Hexagonal Zr3Mn3Sn2 from first principles

This crystal was built from Ti3Mn3Sn2 (P-6m2; itself made from Mn3Sn by substitution) by replacing Ti by Zr.

Method
GPAW relaxed the cell in PBE, with GPAW's PBE PAW data sets, plane waves to 550 eV, Gaussian smearing of 0.1 eV. A copy was also relaxed with the machine-learned potential MACE-MPA-0 and AM05 (VASP).

Computing times, on virtual CPUs of a shared server
Method | k-points | One run
PBE (GPAW) | 8×8×9 | 3.2 min on 8 CPUs
AM05 (VASP) | 8×8×9 | not given
revTPSS (VASP) | 8×8×9 | not given
MACE-MPA-0 | n/a | under 1 s on 1 CPU
One run is the wall time to compute the 8-atom cell from scratch, at fixed geometry with those k-points, plus any analysis of its bands, orbitals and charges, which differs between methods.

The density of states is a broadened average over interpolated bands, and can be 20% or more from the value at the Fermi level itself. The formation energy's elemental references include antiferromagnetic fcc Mn. The spins were started parallel, and another order may lie lower.

Structure
The crystal is hexagonal, P-6m2 (No. 187), with a = 6.051 Å, c = 4.854 Å. Its sites are Zr 3j (0.1640, 0.3280, 0); Mn 3k (0.3322, 0.1661, 1/2); Sn 1e (2/3, 1/3, 0), 1d (1/3, 2/3, 1/2).

Properties
Property | Method and value
Formation energy (eV/atom) | PBE gives −0.014, MACE-MPA-0 gives −0.046, AM05 gives −0.004
Spin moment per atom (μB) | PBE gives 1.19, AM05 gives 1.17
Volume per atom (Å³) | PBE gives 19.24, MACE-MPA-0 gives 19.53, AM05 gives 18.44
Bulk modulus (GPa) | MACE-MPA-0 gives 65
Density of states at E_F (states/eV per atom) | PBE gives 0.96, AM05 gives 0.98

It has no band gap in PBE, and the states at the Fermi level are mainly Mn d and Zr d. Local-orbital PBEsol in the program CP2K has no result, as it didn't converge within the allowed steps.

Stability
At 0 K, MACE-MPA-0 finds it unstable, with imaginary vibration in a supercell of 64 atoms (down to 27i cm⁻¹).